Relaxed structures: La3Y3ScSe8

One point defect at a time was put into La3Y3ScSe8: Sc-on-Se antisite (5-fold site); La vacancy; Sc-on-La antisite. The perfect cell has 30 atoms. Its lattice was held, and the atoms relaxed.

A neutral Sc-on-Se antisite (5-fold site) in La3Y3ScSe8 (R-3m), 30-atom cell, relaxed in r2SCAN:
30
Lattice="4.12 7.1361 0 8.24 0 0 -4.12 2.3787 -13.8527" pbc="T T T"
Se 4.056 4.685 -12.401
Se 1.919 8.407 -12.401
Se 6.21 8.417 -12.401
Se -0.063 4.794 -12.311
La 1.984 3.612 -10.435
La 6.1 3.619 -10.415
La 8.156 7.18 -10.415
Se 4.026 2.433 -8.555
Se -0.077 2.539 -8.482
Se 1.882 5.933 -8.482
Se 6.111 5.986 -8.489
Y 6.103 1.234 -6.985
Y 1.975 1.255 -6.938
Y 4.02 4.798 -6.938
Sc 8.044 4.871 -6.847
Se 4.043 7.181 -5.381
Se 6.022 3.557 -5.312
Se 8.171 7.279 -5.312
La 8.23 2.441 -3.573
La 10.241 5.924 -3.573
Sc 4.195 2.335 -3.465
La 6.126 5.978 -3.539
Se 6.108 1.231 -1.78
Se 2.087 1.273 -1.738
Se 4.061 4.692 -1.738
Se 8.192 4.785 -1.66
Sc 4.069 7.165 -0.282
Y 4.08 0.041 -0.095
Y 6.125 3.582 -0.095
Y 10.242 3.602 -0.05

A neutral Sc-on-Se antisite (5-fold site) in La3Y3ScSe8 (R-3m), 30-atom cell, relaxed in PBEsol:
30
Lattice="4.066 7.0424 0 8.1319 0 0 -4.066 2.3475 -13.6684" pbc="T T T"
Se 4.003 4.627 -12.221
Se 1.899 8.294 -12.228
Se 6.126 8.305 -12.221
Se -0.063 4.731 -12.139
La 1.959 3.564 -10.292
La 6.021 3.568 -10.278
La 8.053 7.087 -10.278
Se 3.976 2.4 -8.448
Se -0.076 2.501 -8.378
Se 1.862 5.857 -8.378
Se 6.01 5.92 -8.408
Y 1.951 1.23 -6.851
Y 6.022 1.218 -6.885
Y 3.976 4.738 -6.851
Sc 7.915 4.82 -6.79
Se 3.991 7.086 -5.298
Se 5.949 3.517 -5.234
Se 8.061 7.174 -5.234
La 8.105 2.398 -3.509
La 6.042 5.902 -3.486
La 10.108 5.867 -3.509
Sc 4.166 2.289 -3.392
Se 6.045 1.205 -1.751
Se 2.058 1.261 -1.726
Se 4.003 4.63 -1.726
Se 8.084 4.723 -1.65
Sc 4.014 7.072 -0.267
Y 4.032 0.044 -0.103
Y 6.043 3.529 -0.103
Y 10.106 3.555 -0.055

A neutral La vacancy in La3Y3ScSe8 (R-3m), 30-atom cell, relaxed in r2SCAN:
{"group": "C2/m", "cell": {"a": 14.272, "b": 8.24, "c": 14.647, "beta": 108.95}, "sites": [["La", "2a", 0, 0, 0], ["La", "4e", 0.25, 0.25, 0], ["La", "4f", 0.25, 0.25, 0.5], ["Sc", "4i", 0.2481, 0.5, 0.7476], ["Se", "4i", 0.1199, 0.5, 0.3691], ["Se", "4i", 0.1218, 0, 0.8646], ["Se", "4i", 0.1239, 0, 0.3638], ["Se", "4i", 0.125, 0.5, 0.8639], ["Se", "8j", 0.1292, 0.2445, 0.137], ["Se", "8j", 0.1339, 0.2593, 0.6378], ["Y", "4i", 0.2498, 0.5, 0.2503], ["Y", "8j", 0.0017, 0.2514, 0.7478]]}

A neutral La vacancy in La3Y3ScSe8 (R-3m), 30-atom cell, relaxed in PBEsol:
{"group": "C2/m", "cell": {"a": 14.085, "b": 8.132, "c": 14.452, "beta": 108.96}, "sites": [["La", "2a", 0, 0, 0], ["La", "4e", 0.25, 0.25, 0], ["La", "4f", 0.25, 0.25, 0.5], ["Sc", "4i", 0.2483, 0.5, 0.748], ["Se", "4i", 0.119, 0.5, 0.3705], ["Se", "4i", 0.1222, 0, 0.8651], ["Se", "4i", 0.1238, 0, 0.3644], ["Se", "4i", 0.1247, 0.5, 0.865], ["Se", "8j", 0.129, 0.2458, 0.1362], ["Se", "8j", 0.1324, 0.2606, 0.6361], ["Y", "4i", 0.2496, 0, 0.7483], ["Y", "8j", 0.0016, 0.2513, 0.7482]]}

A neutral Sc-on-La antisite in La3Y3ScSe8 (R-3m), 30-atom cell, relaxed in r2SCAN:
{"group": "C2/m", "cell": {"a": 14.272, "b": 8.24, "c": 14.647, "beta": 108.95}, "sites": [["La", "2a", 0, 0, 0], ["La", "4e", 0.25, 0.25, 0], ["La", "4f", 0.25, 0.25, 0.5], ["Sc", "2d", 0, 0.5, 0.5], ["Sc", "4i", 0.2469, 0.5, 0.7469], ["Se", "4i", 0.1168, 0.5, 0.3733], ["Se", "4i", 0.1218, 0, 0.8628], ["Se", "4i", 0.1237, 0.5, 0.8624], ["Se", "4i", 0.1256, 0, 0.3641], ["Se", "8j", 0.1227, 0.2652, 0.6277], ["Se", "8j", 0.1336, 0.246, 0.1405], ["Y", "4i", 0.2456, 0, 0.7416], ["Y", "8j", 0.0008, 0.2508, 0.252]]}

A neutral Sc-on-La antisite in La3Y3ScSe8 (R-3m), 30-atom cell, relaxed in PBEsol:
{"group": "C2/m", "cell": {"a": 14.085, "b": 8.132, "c": 14.452, "beta": 108.96}, "sites": [["La", "2a", 0, 0, 0], ["La", "4e", 0.25, 0.25, 0], ["La", "4f", 0.25, 0.25, 0.5], ["Sc", "2d", 0, 0.5, 0.5], ["Sc", "4i", 0.2469, 0.5, 0.7468], ["Se", "4i", 0.1167, 0.5, 0.3738], ["Se", "4i", 0.1222, 0, 0.8635], ["Se", "4i", 0.1236, 0.5, 0.8634], ["Se", "4i", 0.1252, 0, 0.3649], ["Se", "8j", 0.1218, 0.2643, 0.6267], ["Se", "8j", 0.1331, 0.2469, 0.1395], ["Y", "4i", 0.2455, 0, 0.7412], ["Y", "8j", 0.0008, 0.2507, 0.2518]]}
